Crystal record: Nb4Fe3RuSb4 (P-43m)

This crystal was built from NbFeSb (F-43m) by replacing 25% of the Fe by Ru in an ordered pattern.

PBEsol: plane-wave DFT (VASP), gave the structure
HSE06: hybrid DFT (VASP), at the PBEsol geometry

Computing times, on virtual CPUs of a shared Intel Xeon server
Method | k-points | One run
PBEsol (VASP) | 4×4×4 | 80 s on 1 CPU
HSE06 (VASP) | 2×2×2 | 46 min on 1 CPU
One run is the wall time to compute the 12-atom cell from scratch, at fixed geometry with those k-points, plus any analysis of its bands, orbitals and charges, which differs between methods.

The properties listed below are for a state with no moment on Fe. The thermal expansion is from quasi-harmonic theory to first order, for the perfect crystal. Against 85 measured crystals, PBEsol's mean coefficient was typically 8% off in insulators and 12% in metals, mostly too low, and one time in ten a quarter off or more. The phonons were computed in supercells, with k-meshes of their own.

The crystal is cubic (P-43m). Its primitive cell in POSCAR format:
Nb4Fe3RuSb4
1.0
-5.9515 0 0
0 0 5.9515
0 5.9515 0
Ru Fe Nb Sb
1 3 4 4
Direct
0.25 0.75 0.75
0.25 0.25 0.25
0.75 0.75 0.25
0.75 0.25 0.75
0.9956 0.0044 0.0044
0.9956 0.4956 0.4956
0.5044 0.0044 0.4956
0.5044 0.4956 0.0044
0.5043 0.4957 0.4957
0.5043 0.0043 0.0043
0.9957 0.4957 0.0043
0.9957 0.0043 0.4957

At 0 K, PBEsol finds no imaginary vibration at the zone centre. Its PBEsol energy of mixing from NbFeSb and NbRuSb in the F-43m structure is +13 meV/atom.

Property | PBEsol | HSE06
Band gap (eV) | 0.38 | 1.13
Formation energy (eV/atom) | −0.404 | n/a
Volume per atom (Å³) | 17.57 | n/a
Mean linear thermal expansion coefficient at 300 K (10⁻⁶/K) | 6.40 | n/a

In PBEsol the gap is indirect; the valence edge is mainly Fe d; the conduction edge is mainly Nb d.